Relaxed structures: Ti4AlN3

In Ti4AlN3, every Ti atom was replaced by Cr or Nb. Each began in the structure of Ti4AlN3, and the atoms and the lattice relaxed within its symmetry.

Ti4AlN3 (P63/mmc), relaxed in r2SCAN-L (VASP):
{"group": "P6_3/mmc", "cell": {"a": 2.985, "c": 23.382}, "sites": [["Al", "2c", "1/3", "2/3", 0.25], ["N", "2a", 0, 0, 0], ["N", "4f", "1/3", "2/3", 0.6055], ["Ti", "4e", 0, 0, 0.1549], ["Ti", "4f", "1/3", "2/3", 0.054]]}

Cr4AlN3 (P63/mmc), spin-polarized, relaxed in r2SCAN (VASP):
{"group": "P6_3/mmc", "cell": {"a": 2.922, "c": 22.726}, "sites": [["Al", "2c", "1/3", "2/3", 0.25], ["Cr", "4e", 0, 0, 0.157], ["Cr", "4f", "1/3", "2/3", 0.0528], ["N", "2a", 0, 0, 0], ["N", "4f", "1/3", "2/3", 0.6095]]}

Cr4AlN3 (P63/mmc), spin-polarized, relaxed in PBEsol (GPAW):
{"group": "P6_3/mmc", "cell": {"a": 2.834, "c": 22.287}, "sites": [["Al", "2c", "1/3", "2/3", 0.25], ["Cr", "4e", 0, 0, 0.1553], ["Cr", "4f", "1/3", "2/3", 0.0546], ["N", "2a", 0, 0, 0], ["N", "4f", "1/3", "2/3", 0.6087]]}

Nb4AlN3 (P63/mmc), unstable to distortion according to a learned potential, relaxed in r2SCAN (VASP):
{"group": "P6_3/mmc", "cell": {"a": 3.074, "c": 24.384}, "sites": [["Al", "2c", "1/3", "2/3", 0.25], ["N", "2a", 0, 0, 0], ["N", "4f", "1/3", "2/3", 0.6053], ["Nb", "4e", 0, 0, 0.1585], ["Nb", "4f", "1/3", "2/3", 0.0504]]}

Nb4AlN3 (P63/mmc), unstable to distortion according to a learned potential, relaxed in r2SCAN-L (VASP):
{"group": "P6_3/mmc", "cell": {"a": 3.08, "c": 24.381}, "sites": [["Al", "2c", "1/3", "2/3", 0.25], ["N", "2a", 0, 0, 0], ["N", "4f", "1/3", "2/3", 0.6057], ["Nb", "4e", 0, 0, 0.1589], ["Nb", "4f", "1/3", "2/3", 0.0506]]}

Cr4AlN3 (P63/mmc), held on the lattice of Ti4AlN3, spin-polarized, relaxed in r2SCAN (VASP):
{"group": "P6_3/mmc", "cell": {"a": 2.985, "c": 23.421}, "sites": [["Al", "2c", "1/3", "2/3", 0.25], ["Cr", "4e", 0, 0, 0.1541], ["Cr", "4f", "1/3", "2/3", 0.0515], ["N", "2a", 0, 0, 0], ["N", "4f", "1/3", "2/3", 0.6081]]}
